Relaxed structures: CoNiGe2Si2

In CoNiGe2Si2, every Ni atom was replaced by Pd, Ir or Pt. Each began in the structure of CoNiGe2Si2, and the atoms and the lattice relaxed within its symmetry.

CoNiGe2Si2 (R-3m), relaxed in r2SCAN (our DFT code):
{"group": "R-3m", "cell": {"a": 3.866, "c": 19.109}, "sites": [["Co", "3a", 0, 0, 0], ["Ge", "6c", 0, 0, 0.1216], ["Ni", "3b", 0, 0, 0.5], ["Si", "6c", 0, 0, 0.3706]]}

CoNiGe2Si2 (R-3m), relaxed in rev-vdW-DF2 (VASP):
{"group": "R-3m", "cell": {"a": 3.897, "c": 19.258}, "sites": [["Co", "3a", 0, 0, 0], ["Ge", "6c", 0, 0, 0.1216], ["Ni", "3b", 0, 0, 0.5], ["Si", "6c", 0, 0, 0.3706]]}

CoNiGe2Si2 (R-3m), relaxed in MS-PBEl (VASP):
{"group": "R-3m", "cell": {"a": 3.872, "c": 19.114}, "sites": [["Co", "3a", 0, 0, 0], ["Ge", "6c", 0, 0, 0.1216], ["Ni", "3b", 0, 0, 0.5], ["Si", "6c", 0, 0, 0.3705]]}

CoNiGe2Si2 (R-3m), relaxed in r2SCAN+rVV10 (VASP):
{"group": "R-3m", "cell": {"a": 3.861, "c": 19.062}, "sites": [["Co", "3a", 0, 0, 0], ["Ge", "6c", 0, 0, 0.1216], ["Ni", "3b", 0, 0, 0.5], ["Si", "6c", 0, 0, 0.3705]]}

CoNiGe2Si2 (R-3m), relaxed in HSE06 (our DFT code):
{"group": "R-3m", "cell": {"a": 3.851, "c": 19.094}, "sites": [["Co", "3a", 0, 0, 0], ["Ge", "6c", 0, 0, 0.1212], ["Ni", "3b", 0, 0, 0.5], ["Si", "6c", 0, 0, 0.3707]]}

CoPdGe2Si2 (R-3m), relaxed in r2SCAN (our DFT code):
{"group": "R-3m", "cell": {"a": 3.856, "c": 21.19}, "sites": [["Co", "3a", 0, 0, 0], ["Ge", "6c", 0, 0, 0.1098], ["Pd", "3b", 0, 0, 0.5], ["Si", "6c", 0, 0, 0.3687]]}

CoPdGe2Si2 (R-3m), relaxed in rev-vdW-DF2 (VASP):
{"group": "R-3m", "cell": {"a": 3.879, "c": 21.38}, "sites": [["Co", "3a", 0, 0, 0], ["Ge", "6c", 0, 0, 0.1101], ["Pd", "3b", 0, 0, 0.5], ["Si", "6c", 0, 0, 0.3688]]}

CoPdGe2Si2 (R-3m), relaxed in r2SCAN+rVV10 (VASP):
{"group": "R-3m", "cell": {"a": 3.856, "c": 21.049}, "sites": [["Co", "3a", 0, 0, 0], ["Ge", "6c", 0, 0, 0.1103], ["Pd", "3b", 0, 0, 0.5], ["Si", "6c", 0, 0, 0.3687]]}

CoPdGe2Si2 (R-3m), relaxed in HSE06 (our DFT code):
{"group": "R-3m", "cell": {"a": 3.839, "c": 21.177}, "sites": [["Co", "3a", 0, 0, 0], ["Ge", "6c", 0, 0, 0.1096], ["Pd", "3b", 0, 0, 0.5], ["Si", "6c", 0, 0, 0.369]]}

CoIrGe2Si2 (R-3m), relaxed in rev-vdW-DF2 (VASP):
{"group": "R-3m", "cell": {"a": 3.94, "c": 20.309}, "sites": [["Co", "3a", 0, 0, 0], ["Ge", "6c", 0, 0, 0.1144], ["Ir", "3b", 0, 0, 0.5], ["Si", "6c", 0, 0, 0.3697]]}

CoIrGe2Si2 (R-3m), relaxed in r2SCAN+rVV10 (VASP):
{"group": "R-3m", "cell": {"a": 3.904, "c": 20.156}, "sites": [["Co", "3a", 0, 0, 0], ["Ge", "6c", 0, 0, 0.1139], ["Ir", "3b", 0, 0, 0.5], ["Si", "6c", 0, 0, 0.3695]]}

CoIrGe2Si2 (R-3m), relaxed in HSE06 (our DFT code):
{"group": "R-3m", "cell": {"a": 3.839, "c": 20.689}, "sites": [["Co", "3a", 0, 0, 0], ["Ge", "6c", 0, 0, 0.1114], ["Ir", "3b", 0, 0, 0.5], ["Si", "6c", 0, 0, 0.3713]]}

CoPtGe2Si2 (R-3m), relaxed in r2SCAN (our DFT code):
{"group": "R-3m", "cell": {"a": 3.929, "c": 20.437}, "sites": [["Co", "3a", 0, 0, 0], ["Ge", "6c", 0, 0, 0.1136], ["Pt", "3b", 0, 0, 0.5], ["Si", "6c", 0, 0, 0.3673]]}

CoPtGe2Si2 (R-3m), relaxed in rev-vdW-DF2 (VASP):
{"group": "R-3m", "cell": {"a": 3.974, "c": 20.437}, "sites": [["Co", "3a", 0, 0, 0], ["Ge", "6c", 0, 0, 0.1144], ["Pt", "3b", 0, 0, 0.5], ["Si", "6c", 0, 0, 0.367]]}

CoPtGe2Si2 (R-3m), relaxed in MS-PBEl (VASP):
{"group": "R-3m", "cell": {"a": 3.969, "c": 20.021}, "sites": [["Co", "3a", 0, 0, 0], ["Ge", "6c", 0, 0, 0.1158], ["Pt", "3b", 0, 0, 0.5], ["Si", "6c", 0, 0, 0.3671]]}

CoPtGe2Si2 (R-3m), relaxed in r2SCAN+rVV10 (VASP):
{"group": "R-3m", "cell": {"a": 3.927, "c": 20.348}, "sites": [["Co", "3a", 0, 0, 0], ["Ge", "6c", 0, 0, 0.1138], ["Pt", "3b", 0, 0, 0.5], ["Si", "6c", 0, 0, 0.3672]]}

CoPtGe2Si2 (R-3m), relaxed in HSE06 (our DFT code):
{"group": "R-3m", "cell": {"a": 3.923, "c": 20.327}, "sites": [["Co", "3a", 0, 0, 0], ["Ge", "6c", 0, 0, 0.1137], ["Pt", "3b", 0, 0, 0.5], ["Si", "6c", 0, 0, 0.3674]]}

CoPtGe2Si2 (R-3m), held on the lattice of CoNiGe2Si2, relaxed in r2SCAN (our DFT code):
{"group": "R-3m", "cell": {"a": 3.866, "c": 19.11}, "sites": [["Co", "3a", 0, 0, 0], ["Ge", "6c", 0, 0, 0.1159], ["Pt", "3b", 0, 0, 0.5], ["Si", "6c", 0, 0, 0.3665]]}

CoPtGe2Si2 (R-3m), held on the lattice of CoNiGe2Si2, relaxed in rev-vdW-DF2 (VASP):
{"group": "R-3m", "cell": {"a": 3.896, "c": 19.266}, "sites": [["Co", "3a", 0, 0, 0], ["Ge", "6c", 0, 0, 0.116], ["Pt", "3b", 0, 0, 0.5], ["Si", "6c", 0, 0, 0.3665]]}

CoPtGe2Si2 (R-3m), held on the lattice of CoNiGe2Si2, relaxed in r2SCAN+rVV10 (VASP):
{"group": "R-3m", "cell": {"a": 3.86, "c": 19.069}, "sites": [["Co", "3a", 0, 0, 0], ["Ge", "6c", 0, 0, 0.1158], ["Pt", "3b", 0, 0, 0.5], ["Si", "6c", 0, 0, 0.3664]]}

CoPtGe2Si2 (R-3m), held on the lattice of CoNiGe2Si2, relaxed in HSE06 (our DFT code):
{"group": "R-3m", "cell": {"a": 3.851, "c": 19.094}, "sites": [["Co", "3a", 0, 0, 0], ["Ge", "6c", 0, 0, 0.1157], ["Pt", "3b", 0, 0, 0.5], ["Si", "6c", 0, 0, 0.3666]]}
